Relaxed structures: Ga5P3As2

A uniaxial stress strained Ga5P3As2 along [0001]. Positive strain is tensile. Indices refer to the conventional cell of the ordered crystal (R3m). On the cubic axes of the simpler crystal in which P and As aren't told apart, [0001] is of the type <111>. The atoms and the rest of the lattice relaxed, so that the only stress is the imposed one.

Ga5P3As2 (R3m), -1% uniaxial strain along [0001], relaxed in PBEsol (VASP):
{"group": "R3m", "cell": {"a": 3.914, "c": 47.373}, "sites": [["As", "3a", 0, 0, 0.2512], ["As", "3a", 0, 0, 0.8489], ["Ga", "3a", 0, 0, 0.0007], ["Ga", "3a", 0, 0, 0.1999], ["Ga", "3a", 0, 0, 0.3991], ["Ga", "3a", 0, 0, 0.6023], ["Ga", "3a", 0, 0, 0.7975], ["P", "3a", 0, 0, 0.0502], ["P", "3a", 0, 0, 0.4486], ["P", "3a", 0, 0, 0.6517]]}

Ga5P3As2 (R3m), -0.5% uniaxial strain along [0001], relaxed in PBEsol (VASP):
{"group": "R3m", "cell": {"a": 3.91, "c": 47.612}, "sites": [["As", "3a", 0, 0, 0.2511], ["As", "3a", 0, 0, 0.8488], ["Ga", "3a", 0, 0, 0.0007], ["Ga", "3a", 0, 0, 0.2], ["Ga", "3a", 0, 0, 0.3992], ["Ga", "3a", 0, 0, 0.6024], ["Ga", "3a", 0, 0, 0.7976], ["P", "3a", 0, 0, 0.0501], ["P", "3a", 0, 0, 0.4486], ["P", "3a", 0, 0, 0.6516]]}

Ga5P3As2 (R3m), +0.5% uniaxial strain along [0001], relaxed in PBEsol (VASP):
{"group": "R3m", "cell": {"a": 3.903, "c": 48.091}, "sites": [["As", "3a", 0, 0, 0.251], ["As", "3a", 0, 0, 0.8487], ["Ga", "3a", 0, 0, 0.0008], ["Ga", "3a", 0, 0, 0.2001], ["Ga", "3a", 0, 0, 0.3993], ["Ga", "3a", 0, 0, 0.6025], ["Ga", "3a", 0, 0, 0.7977], ["P", "3a", 0, 0, 0.05], ["P", "3a", 0, 0, 0.4485], ["P", "3a", 0, 0, 0.6515]]}

Ga5P3As2 (R3m), +1% uniaxial strain along [0001], relaxed in PBEsol (VASP):
{"group": "R3m", "cell": {"a": 3.9, "c": 48.33}, "sites": [["As", "3a", 0, 0, 0.1513], ["As", "3a", 0, 0, 0.749], ["Ga", "3a", 0, 0, 0.2023], ["Ga", "3a", 0, 0, 0.3975], ["Ga", "3a", 0, 0, 0.6007], ["Ga", "3a", 0, 0, 0.7998], ["Ga", "3a", 0, 0, 0.9991], ["P", "3a", 0, 0, 0.3485], ["P", "3a", 0, 0, 0.5516], ["P", "3a", 0, 0, 0.9501]]}

Ga5P3As2 (R3m), +1% uniaxial strain along [0001], other dimensions held, relaxed in PBEsol (VASP):
{"group": "R3m", "cell": {"a": 3.907, "c": 48.33}, "sites": [["As", "3a", 0, 0, 0.251], ["As", "3a", 0, 0, 0.8487], ["Ga", "3a", 0, 0, 0.0009], ["Ga", "3a", 0, 0, 0.2001], ["Ga", "3a", 0, 0, 0.3993], ["Ga", "3a", 0, 0, 0.6025], ["Ga", "3a", 0, 0, 0.7977], ["P", "3a", 0, 0, 0.0499], ["P", "3a", 0, 0, 0.4484], ["P", "3a", 0, 0, 0.6515]]}
